Relaxed structures: Zr4Sc2C3

In Zr4Sc2C3, every Zr atom was replaced by Ti or Y. Each began in the structure of Zr4Sc2C3, and the atoms and the lattice relaxed within its symmetry.

Zr4Sc2C3 (C2/m), relaxed in optPBE-vdW (VASP):
{"group": "C2/m", "cell": {"a": 5.786, "b": 10.032, "c": 5.73, "beta": 109.64}, "sites": [["C", "2b", 0, 0.5, 0], ["C", "4g", 0, 0.1705, 0], ["Sc", "4i", 0.2403, 0, 0.2341], ["Zr", "8j", 0.2464, 0.3355, 0.2325]]}

Zr4Sc2C3 (C2/m), relaxed in LDA (CP2K):
{"group": "C2/m", "cell": {"a": 5.666, "b": 9.824, "c": 5.638, "beta": 109.57}, "sites": [["C", "2b", 0, 0.5, 0], ["C", "4g", 0, 0.1705, 0], ["Sc", "4i", 0.2397, 0, 0.2323], ["Zr", "8j", 0.2463, 0.3355, 0.2321]]}

Sc2Ti4C3 (C2/m), relaxed in PBEsol (our DFT code):
{"group": "C2/m", "cell": {"a": 5.418, "b": 9.369, "c": 5.324, "beta": 109.71}, "sites": [["C", "2b", 0, 0.5, 0], ["C", "4g", 0, 0.175, 0], ["Sc", "4i", 0.2406, 0, 0.254], ["Ti", "8j", 0.2442, 0.3349, 0.2214]]}

Sc2Ti4C3 (C2/m), relaxed in optPBE-vdW (VASP):
{"group": "C2/m", "cell": {"a": 5.484, "b": 9.489, "c": 5.369, "beta": 109.7}, "sites": [["C", "2b", 0, 0.5, 0], ["C", "4g", 0, 0.1752, 0], ["Sc", "4i", 0.2405, 0, 0.2551], ["Ti", "8j", 0.2441, 0.3349, 0.2224]]}

Sc2Ti4C3 (C2/m), relaxed in HSE06 (our DFT code):
{"group": "C2/m", "cell": {"a": 5.439, "b": 9.388, "c": 5.367, "beta": 109.57}, "sites": [["C", "2b", 0, 0.5, 0], ["C", "4g", 0, 0.1759, 0], ["Sc", "4i", 0.2394, 0, 0.2529], ["Ti", "8j", 0.2432, 0.3356, 0.2188]]}

Sc2Ti4C3 (C2/m), relaxed in LDA (CP2K):
{"group": "C2/m", "cell": {"a": 5.365, "b": 9.282, "c": 5.271, "beta": 109.7}, "sites": [["C", "2b", 0, 0.5, 0], ["C", "4g", 0, 0.1751, 0], ["Sc", "4i", 0.2407, 0, 0.255], ["Ti", "8j", 0.2445, 0.3349, 0.2223]]}

Y4Sc2C3 (C2/m), relaxed in PBEsol (our DFT code):
{"group": "C2/m", "cell": {"a": 6.008, "b": 10.425, "c": 6.224, "beta": 107.21}, "sites": [["C", "2b", 0, 0.5, 0], ["C", "4g", 0, 0.16, 0], ["Sc", "4i", 0.2288, 0, 0.1963], ["Y", "8j", 0.2352, 0.3338, 0.2289]]}

Y4Sc2C3 (C2/m), relaxed in optPBE-vdW (VASP):
{"group": "C2/m", "cell": {"a": 6.091, "b": 10.579, "c": 6.241, "beta": 107.43}, "sites": [["C", "2b", 0, 0.5, 0], ["C", "4g", 0, 0.1597, 0], ["Sc", "4i", 0.2292, 0, 0.199], ["Y", "8j", 0.236, 0.3341, 0.2312]]}

Y4Sc2C3 (C2/m), relaxed in HSE06 (our DFT code):
{"group": "C2/m", "cell": {"a": 6.093, "b": 10.595, "c": 6.232, "beta": 107.74}, "sites": [["C", "2b", 0, 0.5, 0], ["C", "4g", 0, 0.1589, 0], ["Sc", "4i", 0.2294, 0, 0.1988], ["Y", "8j", 0.2367, 0.3344, 0.2307]]}

Y4Sc2C3 (C2/m), relaxed in LDA (CP2K):
{"group": "C2/m", "cell": {"a": 5.938, "b": 10.304, "c": 6.153, "beta": 107.2}, "sites": [["C", "2b", 0, 0.5, 0], ["C", "4g", 0, 0.1598, 0], ["Sc", "4i", 0.229, 0, 0.1968], ["Y", "8j", 0.2355, 0.3338, 0.2297]]}

Sc2Ti4C3 (C2/m), held on the lattice of Zr4Sc2C3, relaxed in r2SCAN (our DFT code):
{"group": "C2/m", "cell": {"a": 5.773, "b": 10.012, "c": 5.741, "beta": 109.49}, "sites": [["C", "2b", 0, 0.5, 0], ["C", "4g", 0, 0.1773, 0], ["Sc", "4i", 0.2303, 0, 0.2368], ["Ti", "8j", 0.2371, 0.3383, 0.1964]]}

Sc2Ti4C3 (C2/m), held on the lattice of Zr4Sc2C3, relaxed in PBEsol (our DFT code):
{"group": "C2/m", "cell": {"a": 5.717, "b": 9.911, "c": 5.686, "beta": 109.65}, "sites": [["C", "2b", 0, 0.5, 0], ["C", "4g", 0, 0.1766, 0], ["Sc", "4i", 0.2319, 0, 0.2372], ["Ti", "8j", 0.238, 0.3378, 0.1981]]}

Sc2Ti4C3 (C2/m), held on the lattice of Zr4Sc2C3, relaxed in optPBE-vdW (VASP):
{"group": "C2/m", "cell": {"a": 5.786, "b": 10.032, "c": 5.73, "beta": 109.66}, "sites": [["C", "2b", 0, 0.5, 0], ["C", "4g", 0, 0.1767, 0], ["Sc", "4i", 0.2318, 0, 0.2391], ["Ti", "8j", 0.2382, 0.338, 0.1995]]}

Sc2Ti4C3 (C2/m), held on the lattice of Zr4Sc2C3, relaxed in HSE06 (our DFT code):
{"group": "C2/m", "cell": {"a": 5.752, "b": 9.97, "c": 5.732, "beta": 109.51}, "sites": [["C", "2b", 0, 0.5, 0], ["C", "4g", 0, 0.1775, 0], ["Sc", "4i", 0.2299, 0, 0.2372], ["Ti", "8j", 0.2369, 0.3391, 0.1948]]}

Sc2Ti4C3 (C2/m), held on the lattice of Zr4Sc2C3, relaxed in LDA (CP2K):
{"group": "C2/m", "cell": {"a": 5.666, "b": 9.824, "c": 5.638, "beta": 109.57}, "sites": [["C", "2b", 0, 0.5, 0], ["C", "4g", 0, 0.1767, 0], ["Sc", "4i", 0.2315, 0, 0.2374], ["Ti", "8j", 0.2379, 0.3378, 0.1983]]}
